Relaxed structures: La12AgAl3

One point defect at a time was put into La12AgAl3: La vacancy (site 2 of 5); La vacancy (site 4 of 5). The perfect cell has 32 atoms. Its lattice was held, and the atoms relaxed.

La12AgAl3 (P4/mmm), relaxed in r2SCAN:
{"group": "P4/mmm", "cell": {"a": 4.986, "c": 19.937}, "sites": [["Ag", "1c", 0.5, 0.5, 0], ["Al", "1d", 0.5, 0.5, 0.5], ["Al", "2h", 0.5, 0.5, 0.2484], ["La", "1a", 0, 0, 0], ["La", "1b", 0, 0, 0.5], ["La", "2g", 0, 0, 0.2502], ["La", "4i", 0, 0.5, 0.1274], ["La", "4i", 0, 0.5, 0.3751]]}

La12AgAl3 (P4/mmm), relaxed in PBEsol:
{"group": "P4/mmm", "cell": {"a": 4.868, "c": 19.672}, "sites": [["Ag", "1c", 0.5, 0.5, 0], ["Al", "1d", 0.5, 0.5, 0.5], ["Al", "2h", 0.5, 0.5, 0.2486], ["La", "1a", 0, 0, 0], ["La", "1b", 0, 0, 0.5], ["La", "2g", 0, 0, 0.2509], ["La", "4i", 0, 0.5, 0.1273], ["La", "4i", 0, 0.5, 0.3752]]}

A neutral La vacancy (site 2 of 5) in La12AgAl3 (P4/mmm), 32-atom cell, relaxed in r2SCAN (doubtful: the cell's symmetry or starting geometry may have kept it from a lower structure):
{"group": "I4/mmm", "cell": {"a": 7.052, "c": 39.875}, "sites": [["Ag", "4d", 0, 0.5, 0.25], ["Al", "4c", 0, 0.5, 0], ["Al", "8g", 0, 0.5, 0.1218], ["La", "2b", 0, 0, 0.5], ["La", "4e", 0, 0, 0.1226], ["La", "4e", 0, 0, 0.2486], ["La", "4e", 0, 0, 0.3808], ["La", "16m", 0.236, 0.236, 0.0567], ["La", "16m", 0.247, 0.247, 0.3165]]}

A neutral La vacancy (site 2 of 5) in La12AgAl3 (P4/mmm), 32-atom cell, relaxed in PBEsol (doubtful: the cell's symmetry or starting geometry may have kept it from a lower structure):
{"group": "I4/mmm", "cell": {"a": 6.884, "c": 39.343}, "sites": [["Ag", "4d", 0, 0.5, 0.25], ["Al", "4c", 0, 0.5, 0], ["Al", "8g", 0, 0.5, 0.1218], ["La", "2b", 0, 0, 0.5], ["La", "4e", 0, 0, 0.1223], ["La", "4e", 0, 0, 0.2483], ["La", "4e", 0, 0, 0.3812], ["La", "16m", 0.2372, 0.2372, 0.0574], ["La", "16m", 0.2463, 0.2463, 0.3162]]}

A neutral La vacancy (site 4 of 5) in La12AgAl3 (P4/mmm), 32-atom cell, relaxed in r2SCAN (doubtful: the cell's symmetry or starting geometry may have kept it from a lower structure):
31
Lattice="-4.9865 4.9865 0 -4.9865 -4.9865 0 4.9865 0 19.9374" pbc="T T T"
La -4.986 -4.375 0.223
La -4.986 -0.611 0.223
La -4.986 2.493 2.229
La -7.48 0 2.577
La -2.493 0 2.577
La -4.986 -0.117 4.759
La 0 0.117 4.759
Al -2.274 -2.493 4.964
Al -2.712 2.493 4.964
La -7.48 0 7.276
La -2.493 0 7.276
La -4.986 -2.493 7.636
La -4.986 2.493 7.578
Al -2.484 -2.493 9.961
La -4.986 0.004 9.975
La 0 -0.004 9.975
Al -2.502 2.493 9.961
La 0 2.493 12.405
La 0 -2.493 12.488
La -2.493 0 12.494
La 2.493 0 12.494
Al -2.521 -2.493 15
La -4.986 -0.093 14.96
La 0 0.093 14.96
Al -2.465 2.493 15
La 0 -2.493 17.205
La -2.493 0 17.481
La 2.493 0 17.481
La 0 2.493 17.733
Ag -2.35 2.493 19.918
Ag 2.35 2.493 19.918

A neutral La vacancy (site 4 of 5) in La12AgAl3 (P4/mmm), 32-atom cell, relaxed in PBEsol (doubtful: the cell's symmetry or starting geometry may have kept it from a lower structure):
31
Lattice="-4.8677 4.8677 0 -4.8677 -4.8677 0 4.8677 0 19.6716" pbc="T T T"
La -4.868 -4.334 0.211
La -4.868 -0.534 0.211
La -4.868 2.434 2.293
La -7.302 0 2.527
La -2.434 0 2.527
La -4.868 -0.153 4.712
La 0 0.153 4.712
Al -2.237 -2.434 4.891
Al -2.63 2.434 4.891
La -7.302 0 7.242
La -2.434 0 7.242
La -4.868 2.434 7.424
La -4.868 -2.434 7.462
Al -2.423 -2.434 9.822
La -4.868 0.011 9.826
La 0 -0.011 9.826
Al -2.445 2.434 9.822
La 0 -2.434 12.347
La -2.434 0 12.29
La 2.434 0 12.29
La 0 2.434 12.257
Al -2.456 -2.434 14.802
La -4.868 -0.078 14.754
La 0 0.078 14.754
Al -2.412 2.434 14.802
La 0 -2.434 17.03
La -2.434 0 17.246
La 2.434 0 17.246
La 0 2.434 17.439
Ag -2.267 2.434 19.666
Ag 2.267 2.434 19.666
